Computed properties of TiCr2MnO8 (Cm)

This crystal was derived from V3MnO8 (Cm) by replacing V by Cr, then replacing 33.3% of the Cr by Ti in an ordered pattern.

The geometry is from r2SCAN (our DFT code, 500 eV cutoff) under symmetry constraints. Values from the hybrid HSE06 (our DFT code) follow a separate relaxation.

Computing times, on virtual CPUs of a shared AMD EPYC server
Method | k-points | One run
r2SCAN (our DFT code) | 10×10×6 | 3.5 min on 4 CPUs
r2SCAN+rVV10 (our DFT code) | 10×10×6 | 2.5 min on 2 CPUs
HSE06 (our DFT code) | 10×10×6 | 2.9 min on 16 CPUs
r2SCAN0 (our DFT code) | 4×4×3 | 4 min on 2 CPUs
One run is the wall time to compute the 12-atom cell from scratch, at fixed geometry with those k-points, plus any analysis of its bands, orbitals and charges, which differs between methods. Semilocal runs correct the energies, forces and stresses of r2SCAN0 (our DFT code) for a coarse k-mesh, and a single run's time leaves them out.

The formation energy's elemental references include antiferromagnetic fcc Mn. Bulk TiCr2MnO8 was computed with parallel spins. At its relaxed geometry under PBEsol, the lower of two antiparallel starts ends about 80 meV per magnetic atom higher, and no other order was tried.

{"space_group": "Cm (No. 8)", "abc_angstrom": [11.895, 3.746, 6.234], "angles": [90, 107.01, 90], "sites": [["O", "2a", 0.9306, 0, 0.706], ["O", "2a", 0.8505, 0, 0.06], ["O", "2a", 0.7277, 0, 0.3165], ["O", "2a", 0.6498, 0, 0.6849], ["O", "2a", 0.5264, 0, 0.0401], ["O", "2a", 0.4317, 0, 0.3949], ["O", "2a", 0.1546, 0, 0.991], ["O", "2a", 0.0566, 0, 0.3384], ["Ti", "2a", 0.8904, 0, 0.4048], ["Cr", "2a", 0.6858, 0, 0.9844], ["Cr", "2a", 0.5893, 0, 0.4039], ["Mn", "2a", 0.9935, 0, 0.9987]]}

Property | Method and value
Band gap (eV) | r2SCAN gives 0.18, HSE06 gives 1.58
Formation energy (eV/atom) | r2SCAN gives −2.337, HSE06 gives −2.074
Spin moment per atom (μB) | r2SCAN gives 0.58, HSE06 gives 0.58
Volume per atom (Å³) | r2SCAN gives 11.07, HSE06 gives 10.97

The r2SCAN gap is so narrow that the bands may be crossed or inverted. r2SCAN0 typically makes a semiconductor's gap 0.7 eV too wide. The hybrid r2SCAN0 in our DFT code disagrees on the band gap, giving 2.65 eV. TASK in the program GPAW has no result, as it didn't converge within the allowed steps. PBEsol+DMFT in the program w2dynamics has no result, as it moved more charge than its fixed density allows.

At 0 K, PBEsol in our DFT code finds no imaginary vibration at the zone centre.